Relaxed structures: CrSiTe3

In CrSiTe3, one Si atom in 6 was replaced by Al, Fe or Sb. All runs used one cell of 30 atoms, in which the atoms and the lattice relaxed.

CrSiTe3 (R-3), spin-polarized, relaxed in rev-vdW-DF2 (VASP):
{"group": "R-3", "cell": {"a": 6.813, "c": 20.409}, "sites": [["Cr", "6c", 0, 0, 0.3345], ["Si", "6c", 0, 0, 0.056], ["Te", "18f", 0.0032, 0.3662, 0.9161]]}

Al substituting for Si in CrSiTe3 (R-3), 1 in 6, spin-polarized, relaxed in rev-vdW-DF2 (VASP):
30
Lattice="-6.8543 0 0 -3.4271 -5.936 0 0 0 19.8256" pbc="T T T"
Cr -6.854 -3.957 0.037
Cr -3.427 -1.979 0.083
Si 0 0 1.05
Te -5.896 -5.918 1.734
Te -9.031 -3.806 1.734
Te -5.635 -2.147 1.734
Te -4.364 -3.971 4.891
Te -1.233 -1.794 4.891
Te -4.684 -0.171 4.891
Si -6.854 -3.957 5.449
Cr -3.427 -1.979 6.554
Cr 0 0 6.597
Si -6.854 -3.957 7.731
Te -2.498 -3.938 8.27
Te -5.589 -1.803 8.27
Te -2.194 -0.194 8.27
Te -8.077 -5.744 11.541
Te -4.696 -4.123 11.541
Te -7.79 -2.005 11.541
Si -3.427 -1.979 12.103
Cr 0 0 13.198
Cr -6.854 -3.957 13.261
Si -3.427 -1.979 14.389
Te -5.582 -5.763 14.926
Te -9.054 -4.156 14.926
Te -5.927 -1.953 14.926
Te -4.722 -3.661 18.175
Te -1.323 -2.258 18.175
Te -4.237 -0.016 18.175
Al 0 0 18.496

Fe substituting for Si in CrSiTe3 (R-3), 1 in 6, spin-polarized, relaxed in rev-vdW-DF2 (VASP):
30
Lattice="-6.8714 0 0 -3.4357 -5.9508 0 0 0 19.2107" pbc="T T T"
Cr -6.871 -3.967 0.006
Cr -3.436 -1.984 0.061
Si 0 0 0.235
Te -5.752 -5.931 1.482
Te -9.132 -3.955 1.482
Te -5.731 -2.016 1.482
Te -4.384 -3.973 4.665
Te -1.239 -1.81 4.665
Te -4.684 -0.168 4.665
Si -6.871 -3.967 5.235
Cr -3.436 -1.984 6.342
Cr 0 0 6.362
Si -6.871 -3.967 7.518
Te -2.502 -3.957 8.05
Te -5.611 -1.805 8.05
Te -2.194 -0.189 8.05
Te -8.09 -5.765 11.349
Te -4.705 -4.124 11.349
Te -7.819 -2.012 11.349
Si -3.436 -1.984 11.925
Cr 0 0 12.984
Cr -6.871 -3.967 13.068
Si -3.436 -1.984 14.221
Te -5.582 -5.786 14.749
Te -9.091 -4.175 14.749
Te -5.941 -1.941 14.749
Fe 0 0 17.072
Te -4.659 -3.789 17.679
Te -1.261 -2.14 17.679
Te -4.388 -0.022 17.679

Sb substituting for Si in CrSiTe3 (R-3), 1 in 6, spin-polarized, relaxed in rev-vdW-DF2 (VASP):
30
Lattice="-6.8507 0 0 -3.4253 -5.9329 0 0 0 20.422" pbc="T T T"
Cr -6.851 -3.955 0.216
Cr -3.425 -1.978 0.251
Si 0 0 0.787
Te -5.778 -5.916 1.796
Te -9.085 -3.904 1.796
Te -5.689 -2.046 1.796
Te -4.366 -3.963 5.119
Te -1.236 -1.799 5.119
Te -4.674 -0.171 5.119
Si -6.851 -3.955 5.694
Cr -3.425 -1.978 6.806
Cr 0 0 6.831
Si -6.851 -3.955 7.979
Te -2.496 -3.943 8.525
Te -5.592 -1.8 8.525
Te -2.188 -0.19 8.525
Te -8.074 -5.746 11.88
Te -4.688 -4.12 11.88
Te -7.79 -2 11.88
Si -3.425 -1.978 12.459
Cr 0 0 13.545
Cr -6.851 -3.955 13.601
Si -3.425 -1.978 14.75
Te -5.579 -5.758 15.285
Te -9.048 -4.156 15.285
Te -5.926 -1.953 15.285
Sb 0 0 18.554
Te -4.869 -3.407 18.873
Te -1.465 -2.513 18.873
Te -3.942 -0.013 18.873
